Crystal record: Li2MnBr5 (Cm)

The starting structure is a calculated one from the Alexandria database (agm005877921).

Structure relaxed by PBEsol in the program VASP. Also run on that structure: the hybrid HSE06 (VASP). Relaxed separately: the machine-learned potential MACE-MPA-0.

Computing times, on virtual CPUs of a shared Intel Xeon server
Method | k-points | One run
PBEsol (VASP) | 4×4×3 | not given
r2SCAN (VASP) | 4×4×3 | not given
r2SCANh (VASP) | 2×2×2 | not given
HSE06 (VASP) | 2×2×2 | not given
MACE-MPA-0 | n/a | under 1 s on 1 CPU
PBEsol+DMFT (w2dynamics) | 8×6×6 | 8.6 min on 8 CPUs
One run is the wall time to compute the 16-atom cell from scratch, at fixed geometry with those k-points, plus any analysis of its bands, orbitals and charges, which differs between methods. DMFT's k-points and times are for primitive cells, which can have fewer atoms, and one run covers its bands and all the iterations of its loop.

The formation energy's elemental references include the Br2 molecule and antiferromagnetic fcc Mn. Bulk Li2MnBr5 was computed with one antiparallel order, which can lower its symmetry. At its relaxed geometry under PBEsol, the parallel order ends about 35 meV per magnetic atom higher, and no other order was tried.

The crystal is monoclinic (Cm). Its 16-atom cell in POSCAR format:
Li2MnBr5
1.0
-5.1306 -4.2289 -0.0924
-5.1306 4.2289 -0.0924
-3.1671 0 -9.6619
Li Mn Br
4 2 10
Direct
0.7892 0.2106 0.0022
0.2106 0.7892 0.0022
0.2892 0.7106 0.5022
0.7106 0.2892 0.5022
0.2069 0.2069 0.5942
0.7069 0.7069 0.0942
0.997 0.997 0.821
0.5784 0.5784 0.9328
0.3861 0.3861 0.7002
0.9458 0.5119 0.5696
0.5119 0.9458 0.5696
0.497 0.497 0.321
0.0784 0.0784 0.4328
0.8861 0.8861 0.2002
0.4458 0.0119 0.0696
0.0119 0.4458 0.0696

At 0 K, MACE-MPA-0 finds a vibration that is very soft or unstable.

Property | Method and value
Band gap (eV) | PBEsol gives 0.72, HSE06 gives 1.71
Formation energy (eV/atom) | PBEsol gives −1.208, MACE-MPA-0 gives −1.261
Volume per atom (Å³) | PBEsol gives 26.05, MACE-MPA-0 gives 31.50
Harmonic-mean electron mass (m_e) | PBEsol gives 0.800

In PBEsol the gap is indirect; the valence edge is mainly Br p and Mn d; the conduction edge is mainly Mn d and Br p. Dynamical mean-field theory (PBEsol+DMFT in w2dynamics; U = 6.8 eV and J = 0.76 eV on Mn d; a static U of 3 eV on Br p) describes the paramagnet at 600 K. Such results depend on U and J, and a gap is typically 0.6 eV off. The paramagnet is an insulator, whose states are 42% Mn d just below the gap and 38% just above. It has a gap of about 0.9 eV and unscreened d moments of up to 4.1 μB.